Crystal record: TiWRu2As2 (R3m)

TiWRu2As2 was derived from TiWRu2Sb2 (R3m; itself made from NbRuSb by substitution) by replacing Sb by As.

Method
Structure relaxed by PBE in the program VASP. Also run on that structure: GLLB-SC (GPAW). Relaxed separately: the machine-learned potential PET-OMat-S.

Computing times, on virtual CPUs of a shared server
Method | k-points | One run
PBE (VASP) | 6×6×6 | not given
GLLB-SC (GPAW) | 6×6×6 | 3 min on 2 CPUs
PET-OMat-S | n/a | 1.2 s on 1 CPU
One run is the wall time to compute the 6-atom cell from scratch, at fixed geometry with those k-points, plus any analysis of its bands, orbitals and charges, which differs between methods.

Spin-orbit coupling is left out of the properties listed below, though the crystal holds W.

Properties
Band gap (eV): PBE gives 0.27, GLLB-SC gives 0.72
Formation energy (eV/atom): PBE gives −0.340, PET-OMat-S gives −0.325
Volume per atom (Å³): PBE gives 17.10, PET-OMat-S gives 17.09
Bulk modulus (GPa): PET-OMat-S gives 173
Harmonic-mean electron mass (m_e): GLLB-SC gives 0.409
Harmonic-mean hole mass (m_e): GLLB-SC gives 1.38

Stability
At 0 K, PET-OMat-S finds no imaginary vibration in a supercell of 24 atoms.

Structure
The crystal is trigonal (R3m). Its primitive cell in extended XYZ format, in Å:
6
Lattice="2.0868 3.6145 0 -2.0868 3.6145 0 0 -2.4097 6.8024" pbc="T T T"
Ti 0 0 0.007
Ru 0 4.819 4.187
Ru 0 2.41 0.916
As 0 0 5.16
As 0 4.819 1.635
W 0 2.41 3.401